Relaxed structures: MgGeO3

Films of MgGeO3 with (001) faces were cut to different thicknesses. Each has the bulk's composition, and bare surfaces. The in-plane lattice was held at the bulk's, and all atoms relaxed.

MgGeO3 (C2/c), relaxed in PBE (GPAW):
{"group": "C2/c", "cell": {"a": 9.751, "b": 9.083, "c": 5.243, "beta": 101.11}, "sites": [["Ge", "8f", 0.2001, 0.4054, 0.7892], ["Mg", "4e", 0, 0.0935, 0.75], ["Mg", "4e", 0, 0.2694, 0.25], ["O", "8f", 0.1144, 0.0904, 0.1311], ["O", "8f", 0.1165, 0.2562, 0.6168], ["O", "8f", 0.1391, 0.4296, 0.0976]]}

The (001) surface of MgGeO3 (C2/c), 5.1 Å film, relaxed in PBE (GPAW):
20
Lattice="6.6629 -0.0009 0 -0.4714 6.6462 0 0 0 17.1417" pbc="T T F"
O 5.392 4.227 6.343
O 0.863 6.576 6.905
Mg 5.586 6.046 7.241
Mg 1.404 1.919 7.43
O 3.434 1.942 7.373
Ge 4.943 2.964 7.408
O 6.111 1.622 7.746
O 3.66 5.83 7.727
Ge 1.952 5.556 7.828
O 1.099 3.924 7.943
O 4.348 3.415 9.198
Ge 3.495 1.783 9.314
O 1.787 1.509 9.414
O 5.999 5.716 9.396
Ge 0.505 4.375 9.734
Mg 4.043 5.419 9.712
O 2.013 5.397 9.769
Mg 6.524 1.292 9.901
O 4.584 0.763 10.237
O 0.055 3.111 10.799

The (001) surface of MgGeO3 (C2/c), 7.7 Å film, relaxed in PBE (GPAW):
30
Lattice="6.6629 -0.0009 0 -0.4714 6.6462 0 0 0 19.7092" pbc="T T F"
O 3.271 2.213 6.613
O 5.491 4.256 6.622
O 0.757 6.64 6.596
Mg 5.489 6.116 7.243
Mg 1.442 2.041 7.289
Ge 4.74 2.85 7.313
Ge 1.922 5.745 7.477
O 6.063 1.609 7.694
O 3.553 5.997 7.918
O 1.363 4.158 8.155
O 1.907 1.263 9.142
O 4.12 3.287 9.114
O 5.955 5.719 9.285
Ge 0.515 4.519 9.769
Mg -0.032 1.085 9.855
Ge 3.355 1.873 9.94
Mg 3.936 5.344 9.855
O 4.639 0.738 10.424
O 0.009 3.032 10.567
O 1.871 5.382 10.595
O 2.935 2.693 11.554
O 4.615 5.008 11.791
O 0.532 0.555 12.015
Ge 4.479 3.363 12.232
Mg 0.817 2.622 12.42
Ge 1.392 5.97 12.396
Mg 5.068 0.301 12.466
O 3.213 0.172 13.087
O 5.454 2.264 13.113
O 0.86 4.459 13.096

The (001) surface of MgGeO3 (C2/c), 10.3 Å film, relaxed in PBE (GPAW):
40
Lattice="6.6629 -0.0009 0 -0.4714 6.6462 0 0 0 22.2766" pbc="T T F"
O 1.269 0.193 6.575
O 3.291 2.189 6.678
O 5.58 4.242 6.654
Mg 1.373 2.255 7.148
Mg 5.613 6.128 7.224
Ge 4.748 2.889 7.359
Ge 2.035 6.312 7.676
O 6.111 1.716 7.763
O 3.728 6.12 7.942
O 1.542 4.543 8.158
O 2.052 1.102 9.026
O 4.112 3.297 9.146
O 6.003 5.778 9.311
Ge 0.616 4.609 9.699
Mg -0.071 1.172 9.771
Mg 4.048 5.33 9.862
Ge 3.4 1.875 9.99
O 0.219 3.081 10.44
O 4.652 0.732 10.494
O 1.918 5.416 10.739
O 2.785 2.616 11.537
O 0.522 0.654 11.783
O 4.484 4.951 11.837
Ge 1.302 6.157 12.286
Mg 0.655 2.702 12.414
Mg 5.246 0.214 12.505
Ge 4.087 3.423 12.578
O 5.363 2.253 12.965
O 0.591 4.735 13.13
O 3.123 0.284 13.251
O 3.161 3.489 14.119
O 0.975 1.913 14.334
O 5.254 6.315 14.514
Ge 2.668 1.72 14.6
Ge -0.045 5.143 14.918
Mg 5.753 1.904 15.052
Mg 3.329 5.777 15.129
O 5.785 3.789 15.622
O 1.412 5.843 15.599
O 3.905 1.192 15.702
